Relaxed structures: FeCo2Al3

Films of FeCo2Al3 with (101) faces were cut to different thicknesses. Each has the bulk's composition, and bare surfaces. Indices refer to the conventional cell of the ordered crystal (P4/mmm). On the cubic axes of the simpler crystal in which Fe and Co aren't told apart, (101) is of the type {310}. The in-plane lattice was held at the bulk's, and all atoms relaxed.

FeCo2Al3 (P4/mmm), spin-polarized, relaxed in r2SCAN:
{"group": "P4/mmm", "cell": {"a": 2.82, "c": 8.577}, "sites": [["Al", "1d", 0.5, 0.5, 0.5], ["Al", "2h", 0.5, 0.5, 0.1679], ["Co", "2g", 0, 0, 0.3356], ["Fe", "1a", 0, 0, 0]]}

The (101) surface of FeCo2Al3 (P4/mmm), 5.4 Å film, spin-polarized, relaxed in r2SCAN:
12
Lattice="9.025 0 0 0 2.8203 0 0 0 17.4776" pbc="T T F"
Al 0.931 1.41 6.417
Co 5.638 0 6.592
Fe 7.947 0 7.064
Al 3.706 1.41 7.416
Co 1.834 0 8.131
Al 6.305 1.41 8.487
Al 0.024 1.41 8.99
Co 4.495 0 9.346
Al 2.623 1.41 10.062
Fe 7.407 0 10.414
Co 0.691 0 10.885
Al 5.398 1.41 11.061

The (101) surface of FeCo2Al3 (P4/mmm), 5.4 Å film, spin-polarized, relaxed in PBEsol:
12
Lattice="8.9569 0 0 0 2.8264 0 0 0 17.4776" pbc="T T F"
Al 0.852 1.413 6.481
Co 5.669 0 6.636
Fe 7.918 0 7.197
Al 3.743 1.413 7.359
Co 1.893 0 8.133
Al 6.259 1.413 8.463
Al 0.022 1.413 9.014
Co 4.388 0 9.344
Al 2.538 1.413 10.118
Fe 7.321 0 10.28
Co 0.612 0 10.842
Al 5.429 1.413 10.997

The (101) surface of FeCo2Al3 (P4/mmm), 8.0 Å film, spin-polarized, relaxed in r2SCAN (doubtful):
18
Lattice="9.025 0 0 0 2.8203 0 0 0 20.1595" pbc="T T F"
Co 5.694 0 6.457
Al 0.918 1.41 6.526
Fe 8.022 0 7.18
Al 3.741 1.41 7.294
Co 1.905 0 8.185
Al 6.277 1.41 8.355
Al 0.067 1.41 9.135
Co 4.493 0 9.21
Fe 7.228 0 10.08
Al 2.715 1.41 10.08
Co 0.938 0 10.949
Al 5.364 1.41 11.024
Al 8.178 1.41 11.805
Co 3.525 0 11.974
Al 1.689 1.41 12.866
Fe 6.433 0 12.979
Al 4.512 1.41 13.634
Co 8.762 0 13.702

The (101) surface of FeCo2Al3 (P4/mmm), 8.0 Å film, spin-polarized, relaxed in PBEsol:
18
Lattice="8.9569 0 0 0 2.8264 0 0 0 20.1595" pbc="T T F"
Co 5.673 0 6.564
Al 0.832 1.413 6.567
Fe 7.939 0 7.251
Al 3.726 1.413 7.302
Co 1.885 0 8.201
Al 6.255 1.413 8.393
Al 0.002 1.413 9.15
Co 4.451 0 9.218
Fe 7.173 0 10.08
Al 2.695 1.413 10.08
Co 0.938 0 10.941
Al 5.387 1.413 11.01
Al 8.092 1.413 11.766
Co 3.504 0 11.959
Fe 6.408 0 12.909
Al 1.663 1.413 12.857
Co 8.673 0 13.596
Al 4.558 1.413 13.593

The (101) surface of FeCo2Al3 (P4/mmm), 10.7 Å film, spin-polarized, relaxed in r2SCAN:
24
Lattice="9.025 0 0 0 2.8203 0 0 0 22.8415" pbc="T T F"
Co 5.632 0 6.443
Al 0.916 1.41 6.444
Fe 7.978 0 7.132
Al 3.671 1.41 7.256
Co 1.827 0 8.157
Al 6.21 1.41 8.332
Co 4.444 0 9.147
Al 0.072 1.41 9.135
Al 2.69 1.41 10.017
Fe 7.249 0 10.114
Al 5.295 1.41 10.921
Co 0.963 0 10.967
Co 3.569 0 11.874
Al 8.262 1.41 11.921
Fe 6.308 0 12.728
Al 1.841 1.41 12.824
Co 0.088 0 13.695
Al 4.46 1.41 13.707
Al 7.346 1.41 14.509
Co 2.705 0 14.684
Al 0.861 1.41 15.585
Fe 5.579 0 15.709
Co 7.925 0 16.399
Al 3.615 1.41 16.398

The (101) surface of FeCo2Al3 (P4/mmm), 10.7 Å film, spin-polarized, relaxed in PBEsol:
24
Lattice="8.9569 0 0 0 2.8264 0 0 0 22.8415" pbc="T T F"
Co 5.674 0 6.57
Al 0.829 1.413 6.562
Fe 7.941 0 7.253
Al 3.723 1.413 7.294
Co 1.873 0 8.197
Al 6.264 1.413 8.4
Co 4.45 0 9.193
Al 0.011 1.413 9.162
Fe 7.201 0 10.088
Al 2.69 1.413 10.062
Co 0.927 0 10.964
Al 5.39 1.413 10.983
Co 3.57 0 11.878
Al 8.065 1.413 11.858
Fe 6.253 0 12.754
Al 1.807 1.413 12.779
Co 0.048 0 13.648
Al 4.486 1.413 13.679
Al 7.19 1.413 14.441
Co 2.624 0 14.644
Al 0.775 1.413 15.547
Fe 5.513 0 15.588
Co 7.78 0 16.272
Al 3.669 1.413 16.28
